Orthorhombic TiVNiSi3 from first principles

This crystal was built from TiNbNiSi3 (Amm2; itself made from TiSi2 by substitution) by replacing Nb by V.

Method
We optimised the atoms and lattice with plane-wave r2SCAN in VASP, keeping the symmetry. For comparison we relaxed it with PBEsol (VASP), the machine-learned potential MACE-MPA-0 and BEEF-vdW (VASP).

Computing times, on virtual CPUs of a shared Intel Xeon server
Method | k-points | One run
r2SCAN (VASP) | 11×11×11 | 3.1 min on 8 CPUs
PBEsol (VASP) | 11×11×11 | 2 min on 2 CPUs
BEEF-vdW (VASP) | 11×11×11 | 2.5 min on 2 CPUs
MACE-MPA-0 | n/a | under 1 s on 1 CPU
One run is the wall time to compute the 6-atom cell from scratch, at fixed geometry with those k-points, plus any analysis of its bands, orbitals and charges, which differs between methods.

The properties listed below are for a state with no moment on Ni. BEEF-vdW is a GGA with nonlocal correlation for dispersion forces, fitted with surface chemistry in mind. The density of states is a broadened average over interpolated bands, and can be 20% or more from the value at the Fermi level itself.

Properties
Method | Formation energy (eV/atom) | Volume per atom (Å³) | Bulk modulus (GPa) | Density of states at E_F (states/eV per atom)
r2SCAN | −0.417 | 12.83 | n/a | 0.54
PBEsol | −0.519 | 12.66 | n/a | 0.62
MACE-MPA-0 | −0.467 | 12.71 | 161 | n/a
BEEF-vdW | −0.417 | 13.03 | n/a | 0.64

It has no band gap in r2SCAN, and the states at the Fermi level are mainly V d, Ni d and Ti d.

Stability
At 0 K, MACE-MPA-0 finds no imaginary vibration in a supercell of 24 atoms.

Structure
The crystal is orthorhombic (Amm2). Its primitive cell in extended XYZ format, in Å:
6
Lattice="0 -3.6399 0 3.3927 0 0 0 1.82 6.232" pbc="T T T"
Si 1.696 0 5.112
Si 0 -1.82 0.859
Si 1.696 -1.82 3.179
Ti 1.696 0 1.124
Ni 0 0 3.258
V 0 -1.82 5.163